Relaxed structures: Ag8Al3

One point defect at a time was put into Ag8Al3: Al vacancy (next to 12 Ag); Ag vacancy (site 2 of 4); Al-on-Ag antisite (site 3 of 4). The perfect cell has 33 atoms. Its lattice was held, and the atoms relaxed.

Ag8Al3 (C2/m), relaxed in PBEsol:
{"group": "C2/m", "cell": {"a": 9.149, "b": 3.856, "c": 10.465, "beta": 105.66}, "sites": [["Ag", "4i", 0.0457, 0.5, 0.8176], ["Ag", "4i", 0.1301, 0.5, 0.4552], ["Ag", "4i", 0.1848, 0, 0.2748], ["Ag", "4i", 0.2216, 0.5, 0.0889], ["Al", "2a", 0, 0, 0], ["Al", "4i", 0.0955, 0, 0.6399]]}

A neutral Al vacancy (next to 12 Ag) in Ag8Al3 (C2/m), 33-atom cell, relaxed in r2SCAN:
{"group": "C2/m", "cell": {"a": 9.202, "b": 11.68, "c": 10.571, "beta": 105.72}, "sites": [["Ag", "4i", 0.0512, 0.5, 0.8195], ["Ag", "4i", 0.1281, 0.5, 0.4514], ["Ag", "4i", 0.1854, 0, 0.2765], ["Ag", "4i", 0.2164, 0.5, 0.089], ["Ag", "8j", 0.0477, 0.1628, 0.8182], ["Ag", "8j", 0.1305, 0.166, 0.4566], ["Ag", "8j", 0.1808, 0.3314, 0.2734], ["Ag", "8j", 0.2193, 0.1654, 0.0877], ["Al", "4g", 0, 0.3285, 0], ["Al", "4i", 0.0958, 0, 0.6409], ["Al", "8j", 0.097, 0.3339, 0.6389]]}

A neutral Al vacancy (next to 12 Ag) in Ag8Al3 (C2/m), 33-atom cell, relaxed in PBEsol:
{"group": "C2/m", "cell": {"a": 9.149, "b": 11.569, "c": 10.465, "beta": 105.66}, "sites": [["Ag", "4i", 0.05, 0.5, 0.8194], ["Ag", "4i", 0.128, 0.5, 0.4519], ["Ag", "4i", 0.1858, 0, 0.2761], ["Ag", "4i", 0.2166, 0.5, 0.0886], ["Ag", "8j", 0.0474, 0.1626, 0.8186], ["Ag", "8j", 0.1302, 0.1659, 0.4563], ["Ag", "8j", 0.1814, 0.3314, 0.2735], ["Ag", "8j", 0.2192, 0.1652, 0.0875], ["Al", "4g", 0, 0.3285, 0], ["Al", "4i", 0.097, 0, 0.6425], ["Al", "8j", 0.0975, 0.3335, 0.6411]]}

A neutral Ag vacancy (site 2 of 4) in Ag8Al3 (C2/m), 33-atom cell, relaxed in r2SCAN:
32
Lattice="-4.6008 -5.84 0.032 -4.6008 5.84 0.032 2.7925 0 -10.1955" pbc="T T T"
Al 2.718 0 -10.157
Ag -4.613 -1.874 -9.27
Ag -0.011 0 -9.299
Ag -4.613 1.874 -9.27
Ag -2.728 0 -8.369
Ag -2.764 -3.853 -8.303
Ag -2.764 3.853 -8.303
Ag -0.887 -1.933 -7.39
Ag -0.887 1.933 -7.39
Ag -5.487 0 -7.342
Al -3.706 -1.929 -6.451
Al 0.92 0 -6.525
Al -3.706 1.929 -6.451
Ag -1.862 -3.86 -5.538
Ag -1.892 0 -5.511
Ag -1.862 3.86 -5.538
Ag -4.515 -3.923 -4.593
Ag -4.545 0 -4.571
Ag -4.515 3.923 -4.593
Al -7.248 0 -3.69
Al -2.728 -1.975 -3.629
Al -2.728 1.975 -3.629
Ag -0.982 0 -2.767
Ag -5.487 -1.949 -2.713
Ag -5.487 1.949 -2.713
Ag -3.592 -4.09 -1.815
Ag -3.717 0 -1.787
Ag -3.592 4.09 -1.815
Ag -1.825 -2.001 -0.902
Ag -1.825 2.001 -0.902
Al -4.613 -1.954 -0.01
Al -4.613 1.954 -0.01

A neutral Ag vacancy (site 2 of 4) in Ag8Al3 (C2/m), 33-atom cell, relaxed in PBEsol:
32
Lattice="-4.5742 -5.7843 0.0268 -4.5742 5.7843 0.0268 2.7656 0 -10.0931" pbc="T T T"
Al 2.707 0 -10.074
Ag -4.591 -1.854 -9.194
Ag -0.017 0 -9.201
Ag -4.591 1.854 -9.194
Ag -2.711 0 -8.279
Ag -2.745 -3.82 -8.23
Ag -2.745 3.82 -8.23
Ag -0.878 -1.927 -7.314
Ag -5.454 0 -7.28
Ag -0.878 1.927 -7.314
Al 0.898 0 -6.471
Al -3.684 -1.908 -6.422
Al -3.684 1.908 -6.422
Ag -1.87 -3.845 -5.484
Ag -1.872 0 -5.461
Ag -1.87 3.845 -5.484
Ag -4.501 -3.851 -4.549
Ag -4.507 0 -4.539
Ag -4.501 3.851 -4.549
Al -2.699 -1.951 -3.582
Al -7.249 0 -3.613
Al -2.699 1.951 -3.582
Ag -5.492 -1.889 -2.685
Ag -0.955 0 -2.748
Ag -5.492 1.889 -2.685
Ag -3.61 -3.978 -1.802
Ag -3.677 0 -1.78
Ag -3.61 3.978 -1.802
Ag -1.802 -1.975 -0.892
Ag -1.802 1.975 -0.892
Al -4.594 -1.914 -0.007
Al -4.594 1.914 -0.007

A neutral Al-on-Ag antisite (site 3 of 4) in Ag8Al3 (C2/m), 33-atom cell, relaxed in r2SCAN:
33
Lattice="-4.6008 -5.84 0.032 -4.6008 5.84 0.032 2.7925 0 -10.1955" pbc="T T T"
Al -6.386 0 -10.13
Ag -0.032 0 -9.292
Ag -4.618 -1.96 -9.231
Ag -4.618 1.96 -9.231
Ag -2.745 -3.924 -8.291
Ag -2.756 0 -8.31
Ag -2.745 3.924 -8.291
Ag -0.913 -1.931 -7.367
Ag -0.913 1.931 -7.367
Ag -5.444 0 -7.302
Al -3.681 -1.996 -6.472
Al 0.887 0 -6.511
Al -3.681 1.996 -6.472
Ag -1.848 -3.93 -5.509
Ag -2.015 0 -5.491
Ag -1.848 3.93 -5.509
Ag -4.538 -3.936 -4.621
Al -4.603 0 -4.578
Ag -4.538 3.936 -4.621
Al -2.699 -1.981 -3.671
Al -2.699 1.981 -3.671
Al -7.378 0 -3.596
Ag -5.484 -1.922 -2.788
Ag -0.908 0 -2.778
Ag -5.484 1.922 -2.788
Ag -3.641 0 -1.886
Ag -3.641 -3.88 -1.836
Ag -3.641 3.88 -1.836
Ag -1.771 -1.948 -0.901
Ag -6.382 0 -0.86
Ag -1.771 1.948 -0.901
Al -4.606 -1.944 0.032
Al -4.606 1.944 0.032

A neutral Al-on-Ag antisite (site 3 of 4) in Ag8Al3 (C2/m), 33-atom cell, relaxed in PBEsol:
33
Lattice="-4.5742 -5.7843 0.0268 -4.5742 5.7843 0.0268 2.7656 0 -10.0931" pbc="T T T"
Al -1.815 -1.923 -10.06
Al -1.815 1.923 -10.06
Ag -0.041 0 -9.195
Ag -4.598 -1.943 -9.147
Ag -4.598 1.943 -9.147
Ag -2.73 -3.895 -8.22
Ag -2.742 0 -8.233
Ag -2.73 3.895 -8.22
Ag -0.913 -1.916 -7.292
Ag -0.913 1.916 -7.292
Ag -5.408 0 -7.242
Al 0.868 0 -6.46
Al -3.653 -1.988 -6.449
Al -3.653 1.988 -6.449
Ag -1.847 -3.907 -5.457
Ag -1.847 3.907 -5.457
Ag -2.021 0 -5.433
Ag -4.518 -3.881 -4.582
Ag -4.518 3.881 -4.582
Al -4.588 0 -4.537
Al -2.667 -1.974 -3.617
Al -2.667 1.974 -3.617
Al -7.371 0 -3.541
Ag -5.459 -1.892 -2.763
Ag -0.91 0 -2.758
Ag -5.459 1.892 -2.763
Ag -3.622 0 -1.862
Ag -3.634 -3.836 -1.816
Ag -3.634 3.836 -1.816
Ag -1.764 -1.93 -0.896
Ag -6.352 0 -0.859
Ag -1.764 1.93 -0.896
Al -9.127 0 0.047
